Relaxed structures: YIn2N3

Biaxial strain was applied to YIn2N3 in the (001) plane. Positive strain is tensile. Indices refer to the conventional cell of the ordered crystal (C2/c). On the cubic axes of the simpler crystal in which In and Y aren't told apart, (001) is of the type {111}. The atoms and the rest of the lattice relaxed, so that the only stress is the imposed one.

YIn2N3 (C2/c), -1.5% biaxial strain in the (001) plane, relaxed in r2SCAN (VASP):
{"group": "C2/c", "cell": {"a": 5.659, "b": 9.978, "c": 5.841, "beta": 108.08}, "sites": [["In", "4e", 0, 0.0843, 0.75], ["In", "4e", 0, 0.2473, 0.25], ["N", "4c", 0.25, 0.25, 0], ["N", "8f", 0.2433, 0.0861, 0.5036], ["Y", "4e", 0, 0.4139, 0.75]]}

YIn2N3 (C2/c), -1.5% biaxial strain in the (001) plane, relaxed in PBEsol (VASP):
{"group": "C2/c", "cell": {"a": 5.623, "b": 9.934, "c": 5.823, "beta": 107.99}, "sites": [["In", "4e", 0, 0.0843, 0.75], ["In", "4e", 0, 0.2472, 0.25], ["N", "4c", 0.25, 0.25, 0], ["N", "8f", 0.2443, 0.0858, 0.5036], ["Y", "4e", 0, 0.4138, 0.75]]}

YIn2N3 (C2/c), -3% biaxial strain in the (001) plane, relaxed in r2SCAN (VASP):
{"group": "C2/c", "cell": {"a": 5.573, "b": 9.826, "c": 5.878, "beta": 107.75}, "sites": [["In", "4e", 0, 0.0845, 0.75], ["In", "4e", 0, 0.2477, 0.25], ["N", "4c", 0.25, 0.25, 0], ["N", "8f", 0.2433, 0.0861, 0.5035], ["Y", "4e", 0, 0.4147, 0.75]]}

YIn2N3 (C2/c), -3% biaxial strain in the (001) plane, relaxed in PBEsol (VASP):
{"group": "C2/c", "cell": {"a": 5.537, "b": 9.783, "c": 5.861, "beta": 107.65}, "sites": [["In", "4e", 0, 0.0846, 0.75], ["In", "4e", 0, 0.2475, 0.25], ["N", "4c", 0.25, 0.25, 0], ["N", "8f", 0.2444, 0.0857, 0.5035], ["Y", "4e", 0, 0.4146, 0.75]]}

YIn2N3 (C2/c), -4.5% biaxial strain in the (001) plane, relaxed in r2SCAN (VASP):
{"group": "C2/c", "cell": {"a": 5.486, "b": 9.674, "c": 5.914, "beta": 107.4}, "sites": [["In", "4e", 0, 0.0846, 0.75], ["In", "4e", 0, 0.2479, 0.25], ["N", "4c", 0.25, 0.25, 0], ["N", "8f", 0.2434, 0.086, 0.5034], ["Y", "4e", 0, 0.4153, 0.75]]}

YIn2N3 (C2/c), -4.5% biaxial strain in the (001) plane, relaxed in PBEsol (VASP):
{"group": "C2/c", "cell": {"a": 5.452, "b": 9.632, "c": 5.901, "beta": 107.3}, "sites": [["In", "4e", 0, 0.0848, 0.75], ["In", "4e", 0, 0.2477, 0.25], ["N", "4c", 0.25, 0.25, 0], ["N", "8f", 0.2444, 0.0857, 0.5034], ["Y", "4e", 0, 0.4154, 0.75]]}

YIn2N3 (C2/c), -4.5% biaxial strain in the (001) plane, other dimensions held, relaxed in r2SCAN (VASP):
{"group": "C2/c", "cell": {"a": 5.486, "b": 9.674, "c": 5.78, "beta": 107.63}, "sites": [["In", "4e", 0, 0.0842, 0.75], ["In", "4e", 0, 0.2482, 0.25], ["N", "4c", 0.25, 0.25, 0], ["N", "8f", 0.243, 0.0861, 0.5034], ["Y", "4e", 0, 0.4149, 0.75]]}

YIn2N3 (C2/c), -4.5% biaxial strain in the (001) plane, other dimensions held, relaxed in PBEsol (VASP):
{"group": "C2/c", "cell": {"a": 5.452, "b": 9.632, "c": 5.759, "beta": 107.56}, "sites": [["In", "4e", 0, 0.0843, 0.75], ["In", "4e", 0, 0.2481, 0.25], ["N", "4c", 0.25, 0.25, 0], ["N", "8f", 0.244, 0.0858, 0.5034], ["Y", "4e", 0, 0.4149, 0.75]]}
